Relaxed structures from a DFT study of Sb on C's site in SiC (F-43m)

They can include metastable forms and reference structures, such as a clean host or a free molecule. Learned potentials proposed many of the starting structures, and made any amorphous part.

A periodic cell (C35SbSi36, charge +1), relaxed in r2SCAN:
72
Lattice="0 -4.3567 8.7134 8.7134 0 4.3567 -4.3567 8.7134 0" pbc="T T T"
Sb 1.09 1.088 1.089
C -1.158 3.346 1.089
Si -2.229 4.409 2.187
Si 0.042 6.479 2.178
Si 2.422 -0.242 2.422
Si -0.237 2.427 2.416
C 1.087 -1.155 3.344
C -1.148 1.098 3.34
C 3.343 1.092 3.334
C 1.094 3.341 3.329
C -1.091 5.444 3.285
C 3.264 5.437 3.262
C 1.092 7.608 3.265
Si -0.001 0.009 4.376
Si 4.414 0.002 4.399
Si 2.188 2.196 4.364
Si 6.521 2.189 4.358
Si -0.004 4.389 4.409
Si 4.353 4.362 4.355
Si -2.178 6.494 4.414
Si 2.149 6.485 4.353
C 3.284 -1.086 5.449
C 1.09 1.12 5.421
C 3.277 3.276 5.449
C 5.417 5.471 5.447
C 3.197 7.563 5.449
C 5.475 1.101 5.471
C -1.095 3.272 5.456
C -3.278 5.421 5.474
C 1.096 5.439 5.455
Si -0.008 -2.177 6.52
Si 6.536 0.011 6.546
Si 2.187 0.054 6.484
Si -0.003 2.185 6.532
Si 4.367 2.195 6.538
Si -2.186 4.348 6.536
Si 2.184 4.353 6.542
Si 0.05 6.539 6.506
Si 4.341 6.529 6.544
C 1.089 -1.019 7.546
C 5.456 -1.082 7.62
C -1.09 1.091 7.616
C 3.28 1.098 7.61
C -3.277 3.193 7.564
C 1.09 3.259 7.618
C 5.439 3.282 7.637
C -1.03 5.443 7.555
C 3.261 5.445 7.633
Si 2.416 -1.935 8.47
Si 6.532 -2.174 8.709
Si 0.001 0.017 8.704
Si 4.404 0.04 8.7
Si -2.185 2.16 8.712
Si 2.18 2.17 8.699
Si 0.007 4.35 8.698
Si 4.343 4.356 8.723
Si 6.498 2.192 8.76
C 5.42 -3.266 9.773
C 7.617 -1.088 9.801
C 3.341 -1.026 9.796
C 1.114 1.061 9.791
C 5.449 1.088 9.803
C -1.023 3.192 9.8
C 3.253 3.256 9.794
Si 2.127 4.35 10.84
Si 4.376 -2.175 10.885
Si 2.189 0.003 10.884
Si 6.536 0.001 10.892
Si 4.342 2.133 10.854
C 7.546 -3.267 11.91
C 5.445 -1.081 11.98
Si 4.11 4.12 12.83

A periodic cell (C35SbSi36, charge +3, atomic moments summing to 1.2 μB), relaxed in r2SCAN:
72
Lattice="0 -4.3567 8.7134 8.7134 0 4.3567 -4.3567 8.7134 0" pbc="T T T"
Sb 1.092 1.097 1.093
C -1.145 3.329 1.086
Si -2.234 4.403 2.194
Si 0.045 6.478 2.183
Si -0.277 2.418 2.448
Si 2.449 -0.269 2.451
C 1.08 -1.133 3.323
C -1.164 1.093 3.349
C 3.322 1.102 3.315
C 1.098 3.322 3.314
C -1.092 5.446 3.278
C 3.265 5.438 3.263
C 1.092 7.616 3.263
Si 2.148 6.48 4.338
Si -0.009 0.011 4.389
Si 4.415 -0.004 4.401
Si 2.185 2.192 4.38
Si 6.511 2.19 4.361
Si -0.01 4.384 4.406
Si 4.352 4.353 4.355
Si -2.169 6.493 4.416
C 3.283 -1.083 5.444
C 1.082 1.116 5.428
C 3.276 3.273 5.448
C 1.111 5.439 5.444
C 5.422 5.464 5.442
C 5.464 1.106 5.465
C -1.096 3.271 5.455
C -3.278 5.431 5.465
C 3.216 7.585 5.455
Si -0.003 -2.173 6.511
Si 6.52 0.014 6.548
Si 2.194 0.055 6.488
Si -0.002 2.185 6.539
Si 4.361 2.196 6.539
Si 2.19 4.35 6.541
Si -2.176 4.356 6.523
Si 0.063 6.54 6.495
Si 4.345 6.516 6.541
C -1.014 5.443 7.544
C 5.454 -1.082 7.62
C 1.085 -1.031 7.56
C -1.09 1.091 7.621
C 3.278 1.098 7.614
C -3.267 3.222 7.583
C 1.093 3.263 7.618
C 5.437 3.279 7.638
C 3.263 5.447 7.63
Si 2.448 -1.94 8.438
Si 6.539 -2.172 8.707
Si 0.002 0.018 8.708
Si 4.4 0.04 8.694
Si -2.183 2.149 8.715
Si 2.181 2.174 8.697
Si 0.024 4.354 8.694
Si 4.342 4.358 8.718
Si 6.483 2.194 8.769
C 5.431 -3.259 9.779
C 7.617 -1.087 9.804
C 3.329 -1.038 9.803
C 1.108 1.071 9.79
C 5.441 1.086 9.822
C -1.04 3.218 9.792
C 3.257 3.261 9.796
Si 4.328 2.13 10.849
Si 2.13 4.345 10.835
Si 4.387 -2.173 10.885
Si 2.183 0.003 10.879
Si 6.536 -0.003 10.899
C 7.567 -3.254 11.929
C 5.445 -1.083 11.983
Si 4.079 4.096 12.802

A periodic cell (C35SbSi36, charge +2, atomic moments summing to 0.6 μB), relaxed in r2SCAN:
72
Lattice="0 -4.3567 8.7134 8.7134 0 4.3567 -4.3567 8.7134 0" pbc="T T T"
Sb 1.102 1.099 1.095
C -1.164 3.353 1.087
Si -2.234 4.412 2.189
Si 0.047 6.473 2.178
Si 2.419 -0.275 2.419
Si -0.264 2.428 2.414
C 1.084 -1.158 3.345
C -1.156 1.1 3.342
C 3.325 1.09 3.316
C 1.097 3.332 3.318
C -1.091 5.446 3.284
C 3.266 5.439 3.264
C 1.097 7.612 3.267
Si 2.149 6.482 4.346
Si -0.003 0.009 4.377
Si 4.408 -0.004 4.396
Si 2.182 2.191 4.363
Si 6.513 2.196 4.364
Si -0.008 4.386 4.404
Si 4.352 4.356 4.356
Si -2.176 6.492 4.418
C 3.284 -1.085 5.448
C 1.087 1.121 5.42
C 3.274 3.273 5.445
C 5.415 5.47 5.446
C 5.465 1.105 5.464
C -1.095 3.273 5.457
C -3.276 5.424 5.476
C 1.106 5.441 5.451
C 3.213 7.582 5.456
Si 0.001 -2.17 6.515
Si 6.525 0.017 6.548
Si 2.188 0.059 6.481
Si -0.002 2.184 6.533
Si 4.363 2.197 6.537
Si 2.187 4.348 6.541
Si -2.179 4.354 6.531
Si 0.055 6.541 6.503
Si 4.344 6.52 6.549
C 1.09 -1.012 7.543
C 5.456 -1.081 7.621
C -1.09 1.09 7.616
C 3.28 1.101 7.611
C -3.268 3.213 7.584
C 1.092 3.26 7.618
C 5.436 3.284 7.637
C -1.02 5.444 7.555
C 3.259 5.444 7.633
Si 2.418 -1.936 8.448
Si 6.536 -2.173 8.709
Si 0.002 0.019 8.704
Si 4.399 0.04 8.696
Si -2.179 2.15 8.717
Si 2.181 2.17 8.699
Si 0.015 4.346 8.701
Si 4.344 4.358 8.723
Si 6.492 2.196 8.762
C 5.43 -3.263 9.781
C 7.617 -1.087 9.801
C 3.337 -1.033 9.799
C 1.117 1.062 9.792
C 5.445 1.091 9.814
C -1.018 3.188 9.799
C 3.257 3.26 9.799
Si 2.132 4.344 10.842
Si 4.376 -2.178 10.884
Si 2.187 -0.001 10.879
Si 6.536 -0.002 10.895
Si 4.335 2.131 10.853
C 7.571 -3.254 11.934
C 5.442 -1.084 11.979
Si 4.095 4.1 12.818

A periodic cell (C71SbSi72, charge +1), relaxed in r2SCAN:
144
Lattice="-8.7134 -6.535 6.535 -8.7134 -6.535 -6.535 8.7134 -6.535 6.535" pbc="T T T"
Si -6.291 -6.782 -4.111
C -7.624 -7.697 -3.194
C -5.374 -5.448 -3.194
Si -8.716 -10.9 -2.168
Si -10.882 -8.711 -2.181
Si -8.714 -6.538 -2.154
Si -6.533 -8.769 -2.123
Si -4.305 -6.543 -2.124
C -9.81 -11.982 -1.084
C -5.437 -11.982 -1.083
C -11.972 -9.795 -1.097
C -7.627 -9.834 -1.059
C -3.266 -9.802 -1.09
C -9.8 -7.628 -1.082
C -5.442 -7.634 -1.078
C -3.243 -5.444 -1.061
Si -8.717 -13.058 0.013
Si -10.893 -10.89 -0.002
Si -6.53 -10.905 0.014
Si -2.197 -10.891 -0.001
Si -8.715 -8.725 0.008
Si -4.354 -8.716 0.007
Si -6.538 -6.543 0.005
Si -2.165 -6.531 0.012
Si -4.369 -4.37 0.006
Si -2.227 -2.234 -0.006
C -9.809 -14.156 1.089
C -5.437 -14.156 1.09
C -11.981 -11.983 1.089
C -7.623 -11.982 1.09
C -3.265 -11.982 1.09
Sb 1.087 -11.986 1.089
C -9.809 -9.809 1.09
C -5.437 -9.809 1.09
C -1.159 -9.73 1.091
C -7.623 -7.635 1.09
C -3.289 -7.598 1.088
C 1.09 -7.622 1.09
C -5.463 -5.447 1.09
C -1.07 -5.447 1.09
C -3.289 -3.296 1.092
C 1.089 -3.273 1.09
C -1.159 -1.163 1.09
Si -8.717 -15.24 2.172
Si -10.893 -13.075 2.182
Si -6.53 -13.058 2.166
Si -2.196 -13.072 2.181
Si -13.05 -10.891 2.18
Si -8.717 -10.906 2.166
Si -4.353 -10.89 2.183
Si -10.893 -8.717 2.174
Si -6.531 -8.724 2.172
Si -2.228 -8.661 2.186
Si 2.181 -8.692 2.18
Si -8.709 -6.545 2.175
Si -4.369 -6.524 2.174
Si 0.005 -6.532 2.187
Si -2.165 -4.363 2.167
Si 2.175 -4.363 2.187
Si -0.001 -2.203 2.181
Si -0.243 -10.648 2.424
C -7.627 -14.131 3.238
C -7.619 -9.834 3.238
C -3.244 -5.45 3.241
C -11.972 -14.17 3.277
C -3.266 -14.162 3.27
C -9.809 -11.982 3.263
C -5.437 -11.983 3.264
C -1.159 -11.981 3.342
C -11.98 -9.802 3.27
C -3.274 -9.795 3.278
C 1.091 -9.732 3.34
C -9.805 -7.635 3.259
C -5.446 -7.628 3.263
C -1.091 -7.616 3.277
C 3.267 -7.62 3.271
C 1.089 -5.447 3.278
C -1.088 -3.274 3.271
C 3.271 -3.279 3.277
Si -6.534 -15.195 4.303
Si -8.716 -13.064 4.348
Si -6.531 -10.901 4.348
Si -8.713 -8.769 4.304
Si -6.534 -6.538 4.334
Si -4.305 -4.351 4.304
Si -10.882 -15.254 4.361
Si -4.353 -13.066 4.356
Si -10.893 -10.899 4.356
Si -2.227 -10.886 4.412
Si 2.18 -10.891 4.38
Si -4.365 -8.711 4.362
Si 0 -8.661 4.412
Si 4.349 -8.719 4.354
Si -2.18 -6.531 4.359
Si 2.182 -6.529 4.367
Si 4.36 -4.364 4.359
C -7.624 -16.268 5.374
C -9.8 -14.155 5.444
C -5.441 -14.151 5.438
C -7.623 -11.983 5.437
C -9.805 -9.814 5.438
C -5.446 -9.81 5.445
C -7.623 -7.697 5.375
C -3.267 -7.628 5.444
C 5.439 -7.635 5.438
C -5.375 -5.447 5.373
C -3.289 -11.985 5.474
C 1.09 -11.982 5.451
C -1.091 -9.795 5.457
C 3.267 -9.801 5.452
C 1.094 -7.595 5.477
Si -6.29 -17.183 6.29
Si -8.955 -6.781 6.292
Si -8.713 -15.227 6.534
Si -4.305 -15.196 6.529
Si -6.538 -13.067 6.528
Si -2.165 -13.06 6.542
Si -8.708 -10.898 6.528
Si -4.368 -10.899 6.548
Si 0.005 -10.886 6.54
Si -6.534 -8.739 6.534
Si -2.18 -8.713 6.541
Si 2.182 -8.705 6.543
Si -4.337 -6.538 6.534
Si 4.36 -6.54 6.533
C -5.374 -16.266 7.624
C -3.244 -14.133 7.628
C -5.463 -11.982 7.625
C -1.07 -11.983 7.625
C -3.244 -9.832 7.622
C 1.089 -9.794 7.625
C -5.375 -7.699 7.626
Si -4.369 -13.066 8.702
Si -2.165 -10.905 8.709
Si 2.175 -10.885 8.71
Si -4.305 -8.769 8.722
Si 4.36 -8.713 8.708
C -3.29 -11.98 9.776
C 1.09 -11.982 9.799
C -1.087 -9.802 9.797
C 3.272 -9.795 9.793
Si -2.228 -13.078 10.839
Si -0.001 -10.892 10.869
C -1.159 -11.983 11.909

A periodic cell (C35SbSi36, charge +2, net moment 1 μB), relaxed in HSE06:
72
Lattice="0 -4.3567 8.7134 8.7134 0 4.3567 -4.3567 8.7134 0" pbc="T T T"
Sb 1.111 1.103 1.103
C -1.165 3.353 1.085
Si -2.235 4.414 2.189
Si 0.051 6.473 2.178
Si 2.422 -0.28 2.422
Si -0.276 2.429 2.415
C 1.084 -1.16 3.347
C -1.157 1.098 3.344
C 3.325 1.089 3.316
C 1.098 3.326 3.311
C -1.089 5.445 3.282
C 3.267 5.441 3.265
C 1.098 7.615 3.267
Si 2.149 6.485 4.345
Si -0.001 0.009 4.378
Si 4.408 -0.001 4.398
Si 2.184 2.19 4.362
Si 6.51 2.197 4.365
Si -0.007 4.386 4.4
Si 4.353 4.356 4.357
Si -2.176 6.489 4.418
C 3.282 -1.086 5.447
C 1.086 1.122 5.418
C 3.274 3.272 5.444
C 1.111 5.44 5.448
C 5.413 5.471 5.446
C 5.465 1.104 5.467
C -1.093 3.272 5.455
C -3.277 5.42 5.476
C 3.22 7.592 5.46
Si 0.001 -2.169 6.512
Si 2.187 0.061 6.478
Si -0.001 2.184 6.533
Si 4.361 2.196 6.538
Si 2.188 4.348 6.541
Si -2.177 4.354 6.529
Si 0.055 6.541 6.499
Si 6.522 0.019 6.553
Si 4.346 6.522 6.551
C 1.088 -1.013 7.541
C 5.453 -1.083 7.622
C -1.091 1.091 7.616
C 3.278 1.098 7.612
C -3.264 3.221 7.594
C 1.093 3.26 7.618
C 5.438 3.282 7.636
C -1.019 5.442 7.552
C 3.259 5.445 7.632
Si 2.417 -1.935 8.436
Si 6.536 -2.172 8.709
Si 0.003 0.02 8.704
Si 4.397 0.038 8.698
Si -2.176 2.149 8.722
Si 2.182 2.172 8.699
Si 0.015 4.347 8.7
Si 4.345 4.358 8.721
Si 6.49 2.195 8.764
C 5.429 -3.263 9.779
C 7.616 -1.087 9.801
C 3.33 -1.042 9.799
C 1.119 1.061 9.791
C 5.443 1.089 9.819
C -1.016 3.187 9.8
C 3.258 3.262 9.802
Si 2.131 4.348 10.841
Si 4.376 -2.182 10.885
Si 2.189 0 10.877
Si 6.537 -0.003 10.897
Si 4.335 2.133 10.855
C 7.572 -3.249 11.937
C 5.44 -1.084 11.979
Si 4.083 4.096 12.806

A periodic cell (C35SbSi36, charge +1), relaxed in HSE06:
72
Lattice="0 -4.3567 8.7134 8.7134 0 4.3567 -4.3567 8.7134 0" pbc="T T T"
Sb 1.09 1.088 1.089
C -1.158 3.346 1.089
Si -2.229 4.409 2.187
Si 0.042 6.479 2.178
Si 2.422 -0.242 2.422
Si -0.237 2.427 2.416
C 1.087 -1.155 3.344
C -1.148 1.098 3.34
C 3.343 1.092 3.334
C 1.094 3.341 3.329
C -1.091 5.444 3.285
C 3.264 5.437 3.262
C 1.092 7.608 3.265
Si -0.001 0.009 4.376
Si 4.414 0.002 4.399
Si 2.188 2.196 4.364
Si 6.521 2.189 4.358
Si -0.004 4.389 4.409
Si 4.353 4.362 4.355
Si -2.178 6.494 4.414
Si 2.149 6.485 4.353
C 3.284 -1.086 5.449
C 1.09 1.12 5.421
C 3.277 3.276 5.449
C 5.417 5.471 5.447
C 3.197 7.563 5.449
C 5.475 1.101 5.471
C -1.095 3.272 5.456
C -3.278 5.421 5.474
C 1.096 5.439 5.455
Si -0.008 -2.177 6.52
Si 6.536 0.011 6.546
Si 2.187 0.054 6.484
Si -0.003 2.185 6.532
Si 4.367 2.195 6.538
Si -2.186 4.348 6.536
Si 2.184 4.353 6.542
Si 0.05 6.539 6.506
Si 4.341 6.529 6.544
C 1.089 -1.019 7.546
C 5.456 -1.082 7.62
C -1.09 1.091 7.616
C 3.28 1.098 7.61
C -3.277 3.193 7.564
C 1.09 3.259 7.618
C 5.439 3.282 7.637
C -1.03 5.443 7.555
C 3.261 5.445 7.633
Si 2.416 -1.935 8.47
Si 6.532 -2.174 8.709
Si 0.001 0.017 8.704
Si 4.404 0.04 8.7
Si -2.185 2.16 8.712
Si 2.18 2.17 8.699
Si 0.007 4.35 8.698
Si 4.343 4.356 8.723
Si 6.498 2.192 8.76
C 5.42 -3.266 9.773
C 7.617 -1.088 9.801
C 3.341 -1.026 9.796
C 1.114 1.061 9.791
C 5.449 1.088 9.803
C -1.023 3.192 9.8
C 3.253 3.256 9.794
Si 2.127 4.35 10.84
Si 4.376 -2.175 10.885
Si 2.189 0.003 10.884
Si 6.536 0.001 10.892
Si 4.342 2.133 10.854
C 7.546 -3.267 11.91
C 5.445 -1.081 11.98
Si 4.11 4.12 12.83

A periodic cell (C35SbSi36, net moment 1 μB), relaxed in HSE06:
72
Lattice="0 -4.3567 8.7134 8.7134 0 4.3567 -4.3567 8.7134 0" pbc="T T T"
Sb 1.092 1.08 1.09
C -1.157 3.345 1.086
Si -2.225 4.405 2.191
Si 0.039 6.485 2.184
Si 2.433 -0.254 2.433
Si -0.241 2.434 2.421
C 1.083 -1.154 3.342
C -1.146 1.097 3.34
C 3.341 1.096 3.334
C 1.097 3.34 3.328
C -1.091 5.443 3.283
C 3.264 5.437 3.262
C 1.092 7.61 3.264
Si 2.151 6.491 4.347
Si -0.002 0.006 4.37
Si 4.41 -0.002 4.394
Si 2.189 2.2 4.359
Si 6.525 2.192 4.354
Si -0.007 4.384 4.403
Si 4.35 4.358 4.351
Si -2.175 6.501 4.408
C 3.282 -1.086 5.45
C 1.09 1.12 5.422
C 3.276 3.275 5.45
C 5.417 5.471 5.447
C 5.476 1.1 5.471
C -1.095 3.271 5.457
C -3.276 5.422 5.473
C 1.094 5.44 5.454
C 3.199 7.562 5.452
Si -0.009 -2.174 6.525
Si 2.189 0.049 6.49
Si 6.541 0.007 6.55
Si -0.004 2.188 6.536
Si 4.366 2.197 6.54
Si -2.185 4.345 6.541
Si 2.185 4.351 6.544
Si 0.047 6.545 6.509
Si 4.34 6.534 6.547
C 1.085 -1.021 7.549
C 5.457 -1.082 7.62
C -1.09 1.091 7.617
C 3.279 1.1 7.61
C -3.275 3.194 7.565
C 1.091 3.261 7.619
C 5.438 3.281 7.635
C -1.032 5.442 7.554
C 3.261 5.444 7.633
Si 2.42 -1.93 8.463
Si 6.533 -2.171 8.706
Si -0.001 0.012 8.702
Si 4.401 0.037 8.695
Si -2.184 2.166 8.709
Si 2.181 2.175 8.697
Si 0 4.347 8.695
Si 4.342 4.354 8.719
Si 6.501 2.197 8.756
C 5.418 -3.266 9.774
C 7.618 -1.088 9.801
C 3.34 -1.026 9.797
C 1.114 1.062 9.793
C 5.449 1.088 9.803
C -1.025 3.192 9.797
C 3.254 3.257 9.793
Si 2.13 4.347 10.845
Si 4.371 -2.171 10.889
Si 2.192 -0.003 10.887
Si 6.538 -0.002 10.896
Si 4.34 2.138 10.858
C 7.549 -3.264 11.91
C 5.446 -1.082 11.981
Si 4.103 4.113 12.824

A periodic cell (C35SbSi36, charge +3, net moment 2 μB), relaxed in HSE06:
72
Lattice="0 -4.3567 8.7134 8.7134 0 4.3567 -4.3567 8.7134 0" pbc="T T T"
Sb 1.092 1.103 1.093
C -1.142 3.326 1.086
Si -2.233 4.403 2.192
Si 0.046 6.479 2.182
Si 2.459 -0.283 2.462
Si -0.284 2.421 2.457
C 1.077 -1.131 3.319
C 3.316 1.104 3.31
C 1.099 3.321 3.311
C -1.092 5.448 3.276
C 3.265 5.441 3.264
C 1.092 7.619 3.263
C -1.165 1.089 3.352
Si 2.146 6.481 4.338
Si -0.008 0.011 4.391
Si 4.414 -0.003 4.403
Si 2.182 2.194 4.379
Si 6.51 2.19 4.363
Si -0.01 4.386 4.405
Si 4.352 4.353 4.355
Si -2.17 6.491 4.416
C 3.28 -1.083 5.443
C 1.082 1.117 5.429
C 3.275 3.272 5.447
C 1.112 5.439 5.442
C 5.421 5.463 5.442
C 5.463 1.105 5.466
C -1.095 3.271 5.453
C -3.279 5.429 5.464
C 3.217 7.588 5.457
Si -0.001 -2.173 6.511
Si 2.192 0.056 6.488
Si -0.003 2.186 6.539
Si 4.36 2.195 6.54
Si -2.176 4.356 6.521
Si 2.19 4.35 6.541
Si 0.063 6.541 6.492
Si 4.345 6.515 6.54
Si 6.519 0.014 6.551
C -1.013 5.442 7.541
C 5.452 -1.083 7.62
C 1.085 -1.033 7.562
C -1.089 1.091 7.622
C 3.278 1.096 7.615
C -3.264 3.225 7.588
C 1.093 3.263 7.618
C 5.439 3.278 7.637
C 3.262 5.447 7.63
Si 2.456 -1.937 8.431
Si 6.539 -2.171 8.707
Si 0.004 0.019 8.708
Si 4.401 0.041 8.696
Si -2.184 2.147 8.715
Si 2.182 2.176 8.697
Si 0.024 4.357 8.692
Si 4.343 4.358 8.716
Si 6.483 2.193 8.771
C 5.431 -3.258 9.777
C 7.617 -1.088 9.805
C 3.327 -1.039 9.804
C 1.109 1.072 9.789
C 5.441 1.085 9.825
C -1.043 3.222 9.789
C 3.258 3.263 9.799
Si 4.329 2.13 10.85
Si 2.13 4.348 10.834
Si 4.387 -2.172 10.884
Si 2.184 0.005 10.879
Si 6.538 -0.003 10.901
C 7.571 -3.252 11.935
C 5.445 -1.085 11.983
Si 4.071 4.084 12.795

A periodic cell (C35SbSi36, charge +3, net moment 2 μB), relaxed in DD-RSH-CAM:
72
Lattice="0 -4.3567 8.7134 8.7134 0 4.3567 -4.3567 8.7134 0" pbc="T T T"
Sb 1.091 1.103 1.093
C -1.143 3.327 1.085
Si -2.233 4.403 2.192
Si 0.047 6.479 2.181
Si 2.461 -0.284 2.463
Si -0.285 2.422 2.457
C 1.076 -1.131 3.32
C 3.317 1.105 3.31
C 1.1 3.322 3.312
C -1.092 5.448 3.276
C 3.266 5.441 3.264
C 1.092 7.619 3.263
C -1.166 1.089 3.353
Si 2.146 6.481 4.338
Si -0.008 0.012 4.391
Si 4.415 -0.003 4.403
Si 2.182 2.194 4.379
Si 6.51 2.19 4.363
Si -0.01 4.386 4.405
Si 4.352 4.353 4.355
Si -2.17 6.49 4.416
C 3.28 -1.084 5.443
C 1.082 1.117 5.429
C 3.275 3.272 5.447
C 1.112 5.439 5.442
C 5.42 5.463 5.442
C 5.463 1.105 5.467
C -1.095 3.27 5.453
C -3.279 5.428 5.464
C 3.216 7.587 5.458
Si -0.001 -2.174 6.511
Si 2.192 0.056 6.488
Si -0.003 2.186 6.539
Si 4.359 2.195 6.54
Si -2.176 4.356 6.521
Si 2.19 4.35 6.54
Si 0.064 6.541 6.492
Si 4.345 6.515 6.54
Si 6.518 0.014 6.551
C -1.013 5.441 7.54
C 5.452 -1.084 7.62
C 1.084 -1.033 7.561
C -1.089 1.091 7.622
C 3.277 1.095 7.615
C -3.263 3.225 7.587
C 1.093 3.263 7.617
C 5.439 3.277 7.637
C 3.262 5.447 7.63
Si 2.457 -1.936 8.43
Si 6.539 -2.171 8.707
Si 0.004 0.019 8.709
Si 4.401 0.041 8.696
Si -2.184 2.147 8.716
Si 2.182 2.176 8.697
Si 0.024 4.357 8.692
Si 4.343 4.358 8.716
Si 6.482 2.192 8.771
C 5.431 -3.258 9.777
C 7.617 -1.088 9.804
C 3.328 -1.039 9.805
C 1.11 1.071 9.789
C 5.441 1.085 9.825
C -1.043 3.221 9.788
C 3.258 3.263 9.799
Si 4.329 2.13 10.849
Si 2.129 4.348 10.833
Si 4.388 -2.172 10.883
Si 2.184 0.005 10.878
Si 6.538 -0.003 10.901
C 7.571 -3.252 11.934
C 5.445 -1.085 11.983
Si 4.07 4.083 12.794

A periodic cell (C35SbSi36, charge +2, net moment 1 μB), relaxed in DD-RSH-CAM:
72
Lattice="0 -4.3567 8.7134 8.7134 0 4.3567 -4.3567 8.7134 0" pbc="T T T"
Sb 1.111 1.103 1.103
C -1.166 3.354 1.084
Si -2.236 4.414 2.188
Si 0.051 6.473 2.177
Si 2.423 -0.28 2.423
Si -0.277 2.43 2.416
C 1.084 -1.161 3.348
C -1.157 1.097 3.345
C 3.327 1.089 3.318
C 1.099 3.327 3.311
C -1.089 5.445 3.282
C 3.267 5.442 3.265
C 1.098 7.615 3.267
Si 2.149 6.485 4.345
Si -0.001 0.009 4.379
Si 4.408 -0.001 4.399
Si 2.183 2.191 4.362
Si 6.51 2.196 4.366
Si -0.007 4.386 4.4
Si 4.353 4.356 4.357
Si -2.177 6.489 4.418
C 3.282 -1.087 5.447
C 1.087 1.123 5.418
C 3.274 3.272 5.444
C 1.11 5.44 5.448
C 5.412 5.471 5.446
C 5.465 1.104 5.468
C -1.093 3.272 5.454
C -3.277 5.42 5.475
C 3.219 7.591 5.461
Si 0.002 -2.17 6.511
Si 2.186 0.061 6.478
Si -0.001 2.184 6.533
Si 4.361 2.196 6.539
Si 2.188 4.349 6.541
Si -2.178 4.354 6.529
Si 0.055 6.54 6.499
Si 6.522 0.02 6.553
Si 4.347 6.522 6.551
C 1.087 -1.012 7.54
C 5.453 -1.083 7.622
C -1.091 1.091 7.616
C 3.278 1.097 7.613
C -3.263 3.22 7.593
C 1.093 3.26 7.618
C 5.438 3.281 7.636
C -1.019 5.442 7.551
C 3.26 5.445 7.632
Si 2.418 -1.934 8.435
Si 6.536 -2.172 8.709
Si 0.003 0.02 8.704
Si 4.397 0.038 8.698
Si -2.177 2.149 8.723
Si 2.182 2.172 8.699
Si 0.014 4.347 8.7
Si 4.345 4.358 8.721
Si 6.49 2.194 8.765
C 5.429 -3.263 9.778
C 7.616 -1.087 9.801
C 3.332 -1.041 9.8
C 1.12 1.061 9.791
C 5.443 1.09 9.819
C -1.015 3.186 9.799
C 3.258 3.262 9.802
Si 2.13 4.349 10.841
Si 4.377 -2.182 10.885
Si 2.189 0 10.877
Si 6.537 -0.003 10.897
Si 4.335 2.133 10.855
C 7.571 -3.249 11.935
C 5.44 -1.084 11.979
Si 4.081 4.095 12.805

A periodic cell (C35SbSi36, charge +1), relaxed in DD-RSH-CAM:
72
Lattice="0 -4.3567 8.7134 8.7134 0 4.3567 -4.3567 8.7134 0" pbc="T T T"
Sb 1.09 1.088 1.089
C -1.158 3.346 1.089
Si -2.229 4.409 2.187
Si 0.042 6.479 2.178
Si 2.422 -0.242 2.422
Si -0.237 2.427 2.416
C 1.087 -1.155 3.344
C -1.148 1.098 3.34
C 3.343 1.092 3.334
C 1.094 3.341 3.329
C -1.091 5.444 3.285
C 3.264 5.437 3.262
C 1.092 7.608 3.265
Si -0.001 0.009 4.376
Si 4.414 0.002 4.399
Si 2.188 2.196 4.364
Si 6.521 2.189 4.358
Si -0.004 4.389 4.409
Si 4.353 4.362 4.355
Si -2.178 6.494 4.414
Si 2.149 6.485 4.353
C 3.284 -1.086 5.449
C 1.09 1.12 5.421
C 3.277 3.276 5.449
C 5.417 5.471 5.447
C 3.197 7.563 5.449
C 5.475 1.101 5.471
C -1.095 3.272 5.456
C -3.278 5.421 5.474
C 1.096 5.439 5.455
Si -0.008 -2.177 6.52
Si 6.536 0.011 6.546
Si 2.187 0.054 6.484
Si -0.003 2.185 6.532
Si 4.367 2.195 6.538
Si -2.186 4.348 6.536
Si 2.184 4.353 6.542
Si 0.05 6.539 6.506
Si 4.341 6.529 6.544
C 1.089 -1.019 7.546
C 5.456 -1.082 7.62
C -1.09 1.091 7.616
C 3.28 1.098 7.61
C -3.277 3.193 7.564
C 1.09 3.259 7.618
C 5.439 3.282 7.637
C -1.03 5.443 7.555
C 3.261 5.445 7.633
Si 2.416 -1.935 8.47
Si 6.532 -2.174 8.709
Si 0.001 0.017 8.704
Si 4.404 0.04 8.7
Si -2.185 2.16 8.712
Si 2.18 2.17 8.699
Si 0.007 4.35 8.698
Si 4.343 4.356 8.723
Si 6.498 2.192 8.76
C 5.42 -3.266 9.773
C 7.617 -1.088 9.801
C 3.341 -1.026 9.796
C 1.114 1.061 9.791
C 5.449 1.088 9.803
C -1.023 3.192 9.8
C 3.253 3.256 9.794
Si 2.127 4.35 10.84
Si 4.376 -2.175 10.885
Si 2.189 0.003 10.884
Si 6.536 0.001 10.892
Si 4.342 2.133 10.854
C 7.546 -3.267 11.91
C 5.445 -1.081 11.98
Si 4.11 4.12 12.83
